HgGe2ZnTe4 (C2/m)

HgGe2ZnTe4 was derived from CdSn2ZnTe4 (C2/m; itself made from CdSnTe2 by substitution) by replacing Cd by Hg, then replacing Sn by Ge.

The DFT code relaxed the cell in r2SCAN, with the DFT code's soft PAW datasets, plane waves to 500 eV, Gaussian smearing of 0.1 eV. A copy was also relaxed with PBEsol and the machine-learned potential PET-OMat-S.

Computing times, on virtual CPUs of a shared AMD EPYC server
Method | k-points | One run
r2SCAN | 10×10×6 | 4.3 min on 2 CPUs
PBEsol | 10×10×6 | 1.9 min on 1 CPU
r2SCAN+rVV10 | 10×10×6 | 6 min on 8 CPUs
PET-OMat-S | n/a | under 1 s on 1 CPU
One run is the wall time to compute the 8-atom cell from scratch, at fixed geometry with those k-points, plus any analysis of its bands, orbitals and charges, which differs between methods.

A machine-learned potential finds that this structure, once disturbed, distorts and gains at least 18 meV per atom. The density of states is a broadened average over interpolated bands, and can be 20% or more from the value at the Fermi level itself.

The crystal is monoclinic (C2/m). Its primitive cell in extended XYZ format, in Å:
8
Lattice="6.9232 -2.0872 -0.0349 6.9232 2.0872 -0.0349 -1.3695 0 7.2399" pbc="T T T"
Zn 6.238 0 3.585
Hg 0 0 0
Ge 2.457 0 5.402
Ge 10.02 0 1.768
Te 11.33 0 4.351
Te 7.545 0 6.17
Te 4.932 0 1
Te 1.147 0 2.819

Property | r2SCAN | PBEsol | PET-OMat-S
Formation energy (eV/atom) | −0.071 | −0.103 | −0.093
Volume per atom (Å³) | 26.13 | 25.11 | 27.12
Bulk modulus (GPa) | n/a | 58 | 30
Density of states at E_F (states/eV per atom) | 0.37 | 0.37 | n/a
Shear modulus (GPa) | n/a | 22 | 13
Debye temperature from elasticity (K) | n/a | 194 | 149
Highest phonon at Γ (cm⁻¹) | 155 | 158 | 153

It has no band gap in r2SCAN. The hybrid HSE06 in a DFT program has no result, as its relaxation didn't settle in 14 steps.

At 0 K, r2SCAN finds no imaginary vibration at the zone centre, though PET-OMat-S finds a vibration that is very soft or unstable.